Relaxed structures: TiSi

In TiSi, one Ti atom in 16 was replaced by Sc or Zr. All runs used one cell of 32 atoms, in which the atoms and the lattice relaxed.

Sc substituting for Ti in TiSi (Cmmm), 1 in 16, relaxed in PBE (VASP):
{"group": "Fmmm", "cell": {"a": 8.433, "b": 14.676, "c": 15.269}, "sites": [["Sc", "4b", 0, 0, 0.5], ["Si", "16j", 0.25, 0.25, 0.1257], ["Si", "16m", 0, 0.1242, 0.1263], ["Si", "16m", 0, 0.1291, 0.3741], ["Si", "16n", 0.238, 0, 0.1257], ["Ti", "4a", 0, 0, 0], ["Ti", "8c", 0, 0.25, 0.25], ["Ti", "8h", 0, 0.2496, 0], ["Ti", "8i", 0, 0, 0.2543], ["Ti", "16k", 0.25, 0.1252, 0.25], ["Ti", "16o", 0.2452, 0.1275, 0]]}
